Relaxed structures: CuFeSe2

One point defect at a time was put into CuFeSe2: Fe vacancy; Cu-on-Fe antisite; Fe-on-Cu antisite (10-fold site). The perfect cell has 32 atoms. Its lattice was held, and the atoms relaxed.

A neutral Fe vacancy in CuFeSe2 (P-42m), 32-atom cell, spin-polarized, relaxed in PBEsol:
{"group": "F222", "cell": {"a": 10.693, "b": 10.693, "c": 21.311}, "sites": [["Cu", "8e", 0.2498, 0, 0.5], ["Cu", "8i", 0.25, 0.0039, 0.75], ["Cu", "16k", 0.2459, 0.0025, 0.6266], ["Fe", "4a", 0, 0, 0], ["Fe", "4b", 0, 0, 0.5], ["Fe", "4c", 0.25, 0.25, 0.25], ["Fe", "8g", 0, 0, 0.253], ["Fe", "8h", 0.25, 0.25, 0.0003], ["Se", "16k", 0.1146, 0.1324, 0.1867], ["Se", "16k", 0.1157, 0.1341, 0.4347], ["Se", "16k", 0.1171, 0.1336, 0.9349], ["Se", "16k", 0.1173, 0.1342, 0.6888]]}

A neutral Cu-on-Fe antisite in CuFeSe2 (P-42m), 32-atom cell, spin-polarized, relaxed in PBEsol:
{"group": "F222", "cell": {"a": 10.693, "b": 10.693, "c": 21.311}, "sites": [["Cu", "4d", 0.25, 0.25, 0.75], ["Cu", "8e", 0.2499, 0, 0], ["Cu", "8i", 0.25, 0.0025, 0.75], ["Cu", "16k", 0.249, 0.0001, 0.6253], ["Fe", "4a", 0, 0, 0], ["Fe", "4b", 0, 0, 0.5], ["Fe", "4c", 0.25, 0.25, 0.25], ["Fe", "8g", 0, 0, 0.2512], ["Fe", "8h", 0.25, 0.25, 0.5003], ["Se", "16k", 0.1133, 0.1325, 0.6839], ["Se", "16k", 0.1153, 0.1333, 0.1861], ["Se", "16k", 0.1157, 0.1347, 0.4353], ["Se", "16k", 0.116, 0.1339, 0.9349]]}

A neutral Fe-on-Cu antisite (10-fold site) in CuFeSe2 (P-42m), 32-atom cell, spin-polarized, relaxed in PBEsol:
{"group": "F222", "cell": {"a": 10.693, "b": 10.693, "c": 21.311}, "sites": [["Cu", "4b", 0, 0, 0.5], ["Cu", "8g", 0, 0, 0.1275], ["Cu", "8g", 0, 0, 0.2506], ["Cu", "8g", 0, 0, 0.376], ["Fe", "4a", 0, 0, 0], ["Fe", "8e", 0.2481, 0, 0.5], ["Fe", "8f", 0, 0.2494, 0.5], ["Fe", "8i", 0.25, 0.0008, 0.25], ["Fe", "8j", 0.001, 0.25, 0.25], ["Se", "16k", 0.132, 0.1271, 0.0635], ["Se", "16k", 0.1342, 0.1341, 0.3153], ["Se", "16k", 0.1345, 0.136, 0.5648], ["Se", "16k", 0.1351, 0.1351, 0.8143]]}
